Cubic Hf3TiRh4Bi4 from first principles

This crystal was derived from TiRhAs (F-43m) by replacing 75% of the Ti by Hf in an ordered pattern, then replacing As by Bi.

How was it computed?
HSE06: hybrid DFT (our DFT code), gave the structure
r2SCAN: meta-GGA DFT (our DFT code), relaxed for itself
PET-OMat-S: machine-learned potential, relaxed for itself

Computing times, on virtual CPUs of a shared AMD EPYC server
Method | k-points | One run
HSE06 (our DFT code) | 4×4×4 | 64 s on 4 CPUs
r2SCAN (our DFT code) | 4×4×4 | 45 s on 1 CPU
rSCAN (VASP) | 4×4×4 | not given
DD-r2SCANH (VASP) | 2×2×2 | not given
PET-OMat-S | n/a | under 1 s on 1 CPU
One run is the wall time to compute the 12-atom cell from scratch, at fixed geometry with those k-points, plus any analysis of its bands, orbitals and charges, which differs between methods. One run of DD-r2SCANH (VASP) leaves out the run for its permittivity.

Spin-orbit coupling is left out of the properties listed below, though the crystal holds Bi.

What does the calculation predict?
Property | Method and value
Band gap (eV) | HSE06 gives 1.14, r2SCAN gives 0.81
Formation energy (eV/atom) | HSE06 gives −0.855, r2SCAN gives −0.698, PET-OMat-S gives −0.572
Volume per atom (Å³) | HSE06 gives 21.04, r2SCAN gives 21.28, PET-OMat-S gives 21.78
Bulk modulus (GPa) | PET-OMat-S gives 136
Harmonic-mean electron mass (m_e) | r2SCAN gives 0.372

In HSE06 the gap is direct. In GPAW, PBEsol gives a band gap of 0.67 eV (while in our DFT code it gives 0.58 eV). All-electron LDA in the program FLEUR disagrees on the harmonic-mean electron mass, giving 0.205 m_e.

What is known of its stability?
At 0 K, HSE06 finds no imaginary vibration at the zone centre.

Where are the atoms?
{"space_group": "P-43m (No. 215)", "abc_angstrom": [6.32, 6.32, 6.32], "angles": [90, 90, 90], "sites": [["Hf", "3d", 0, 0, 0.5], ["Ti", "1b", 0.5, 0.5, 0.5], ["Bi", "3c", 0, 0.5, 0.5], ["Bi", "1a", 0, 0, 0], ["Rh", "4e", 0.2527, 0.2527, 0.7473]]}